Computed properties of Mg2Cd2ZnS5 (P1)

Mg2Cd2ZnS5 was built from Mg2Cd2ZnS5 (Cm; itself made from CdS by substitution) by rearranging the Zn and Cd atoms into a pattern of space group P1.

How was it computed?
We optimised the atoms and lattice with plane-wave HSE06 in VASP. For comparison we relaxed it with r2SCAN (VASP).

Computing times, on virtual CPUs of a shared Intel Xeon server
Method | k-points | One run
HSE06 (VASP) | 2×2×2 | 4.3 min on 16 CPUs
r2SCAN (VASP) | 3×3×2 | 6 min on 4 CPUs
mBEEF (VASP) | 3×3×2 | 8.1 min on 2 CPUs
sX-LDA (VASP) | 2×2×1 | 5.4 min on 4 CPUs
One run is the wall time to compute the 20-atom cell from scratch, at fixed geometry with those k-points, plus any analysis of its bands, orbitals and charges, which differs between methods. Semilocal runs correct the energies, forces and stresses of HSE06 (VASP) for a coarse k-mesh, and a single run's time leaves them out.

The formation energy's elemental references include the S8 molecule. The HSE06 k-mesh is coarse, which can put its gap about 0.1 eV off.

Where are the atoms?
The crystal is triclinic, P1 (No. 1), with a = 6.977 Å, b = 8.078 Å, c = 8.997 Å, α = 102.9°, β = 97.3°, γ = 106.9°. Its sites are Mg (0.594, 0.698, 0.204), (0.598, 0.201, 0.203), (0.398, 0.299, 0.799), (0.407, 0.802, 0.798); S (0.142, 0.187, 0.554), (0.159, 0.665, 0.551), (0.940, 0.771, 0.152), (0.953, 0.282, 0.169), (3/4, 0.887, 0.739), (0.741, 0.356, 0.742), (0.565, 0.980, 0.354), (0.525, 0.465, 0.342), (0.362, 0.076, 0.948), (0.365, 0.579, 0.947); Zn (0.801, 0.102, 0.595), (0.196, 0.398, 0.405); Cd (0.795, 0.595, 0.594), (0.001, 0.005, 0.001), (0.003, 0.496, 0.997), (0.204, 0.905, 0.405).

What does the calculation predict?
Method | Band gap (eV) | Formation energy (eV/atom) | Volume per atom (Å³)
HSE06 | 3.12 | −1.099 | 23.14
r2SCAN | 2.56 | −1.170 | 22.99

In HSE06 the gap is direct in this ordered cell; the valence edge is mainly S p; the conduction edge is mainly S s and Cd s.

What is known of its stability?
At 0 K, the machine-learned potential PET-OMAD-S+D3(BJ) finds no imaginary vibration in a supercell of 40 atoms.